Relaxed structures: TiNb4C4

A uniaxial stress strained TiNb4C4 along [110]. Positive strain is tensile. Indices refer to the conventional cell of the ordered crystal (I4/m). The atoms and the rest of the lattice relaxed, so that the only stress is the imposed one.

TiNb4C4 (I4/m), relaxed in PBEsol:
{"group": "I4/m", "cell": {"a": 6.969, "c": 4.442}, "sites": [["C", "8h", 0.097, 0.7044, 0], ["Nb", "8h", 0.1124, 0.687, 0.5], ["Ti", "2a", 0, 0, 0]]}

TiNb4C4 (I4/m), -2% uniaxial strain along [110], relaxed in r2SCAN:
{"group": "C2/m", "cell": {"a": 9.729, "b": 4.502, "c": 6.951, "beta": 134.21}, "sites": [["C", "4i", 0.0959, 0, 0.3916], ["C", "4i", 0.2046, 0.5, 0.8015], ["Nb", "4i", 0.1131, 0.5, 0.4263], ["Nb", "4i", 0.1882, 0, 0.8008], ["Ti", "2a", 0, 0, 0]]}

TiNb4C4 (I4/m), -2% uniaxial strain along [110], relaxed in PBEsol:
{"group": "C2/m", "cell": {"a": 9.658, "b": 4.458, "c": 6.898, "beta": 134.14}, "sites": [["C", "4i", 0.0962, 0, 0.3922], ["C", "4i", 0.2043, 0.5, 0.8015], ["Nb", "4i", 0.1116, 0.5, 0.4237], ["Nb", "4i", 0.1892, 0, 0.8002], ["Ti", "2a", 0, 0, 0]]}

TiNb4C4 (I4/m), -1% uniaxial strain along [110], relaxed in r2SCAN:
{"group": "C2/m", "cell": {"a": 9.828, "b": 4.493, "c": 6.985, "beta": 134.61}, "sites": [["C", "4i", 0.0963, 0, 0.3917], ["C", "4i", 0.2047, 0.5, 0.8015], ["Nb", "4i", 0.1136, 0.5, 0.4273], ["Nb", "4i", 0.187, 0, 0.8004], ["Ti", "2a", 0, 0, 0]]}

TiNb4C4 (I4/m), -1% uniaxial strain along [110], relaxed in PBEsol:
{"group": "C2/m", "cell": {"a": 9.757, "b": 4.45, "c": 6.934, "beta": 134.58}, "sites": [["C", "4i", 0.0966, 0, 0.3924], ["C", "4i", 0.2044, 0.5, 0.8015], ["Nb", "4i", 0.112, 0.5, 0.4245], ["Nb", "4i", 0.1881, 0, 0.7998], ["Ti", "2a", 0, 0, 0]]}

TiNb4C4 (I4/m), +1% uniaxial strain along [110], relaxed in r2SCAN:
{"group": "C2/m", "cell": {"a": 9.91, "b": 4.474, "c": 7.044, "beta": 134.62}, "sites": [["C", "4i", 0.0967, 0, 0.3916], ["C", "4i", 0.2052, 0.5, 0.8023], ["Nb", "4i", 0.1149, 0.5, 0.4303], ["Nb", "4i", 0.1854, 0, 0.8001], ["Ti", "2a", 0, 0, 0]]}

TiNb4C4 (I4/m), +1% uniaxial strain along [110], relaxed in PBEsol:
{"group": "C2/m", "cell": {"a": 9.835, "b": 4.434, "c": 6.989, "beta": 134.59}, "sites": [["C", "4i", 0.097, 0, 0.3925], ["C", "4i", 0.2047, 0.5, 0.8021], ["Nb", "4i", 0.1131, 0.5, 0.4271], ["Nb", "4i", 0.1867, 0, 0.7995], ["Ti", "2a", 0, 0, 0]]}

TiNb4C4 (I4/m), +2% uniaxial strain along [110], relaxed in r2SCAN:
{"group": "C2/m", "cell": {"a": 9.895, "b": 4.464, "c": 7.069, "beta": 134.26}, "sites": [["C", "4i", 0.0966, 0, 0.3913], ["C", "4i", 0.2055, 0.5, 0.803], ["Nb", "4i", 0.1158, 0.5, 0.4323], ["Nb", "4i", 0.1849, 0, 0.8003], ["Ti", "2a", 0, 0, 0]]}

TiNb4C4 (I4/m), +2% uniaxial strain along [110], relaxed in PBEsol:
{"group": "C2/m", "cell": {"a": 9.816, "b": 4.426, "c": 7.011, "beta": 134.2}, "sites": [["C", "4i", 0.097, 0, 0.3923], ["C", "4i", 0.2049, 0.5, 0.8027], ["Nb", "4i", 0.1138, 0.5, 0.4289], ["Nb", "4i", 0.1863, 0, 0.7996], ["Ti", "2a", 0, 0, 0]]}

TiNb4C4 (I4/m), +2% uniaxial strain along [110], other dimensions held, relaxed in r2SCAN:
{"group": "C2/m", "cell": {"a": 9.927, "b": 4.483, "c": 7.09, "beta": 134.43}, "sites": [["C", "4i", 0.0975, 0, 0.803], ["C", "4i", 0.2053, 0.5, 0.6086], ["Nb", "4i", 0.1158, 0.5, 0.8004], ["Nb", "4i", 0.183, 0, 0.5669], ["Ti", "2a", 0, 0, 0]]}

TiNb4C4 (I4/m), +2% uniaxial strain along [110], other dimensions held, relaxed in PBEsol:
{"group": "C2/m", "cell": {"a": 9.855, "b": 4.442, "c": 7.039, "beta": 134.43}, "sites": [["C", "4i", 0.0978, 0, 0.8028], ["C", "4i", 0.2046, 0.5, 0.6075], ["Nb", "4i", 0.1138, 0.5, 0.7997], ["Nb", "4i", 0.1843, 0, 0.5702], ["Ti", "2a", 0, 0, 0]]}
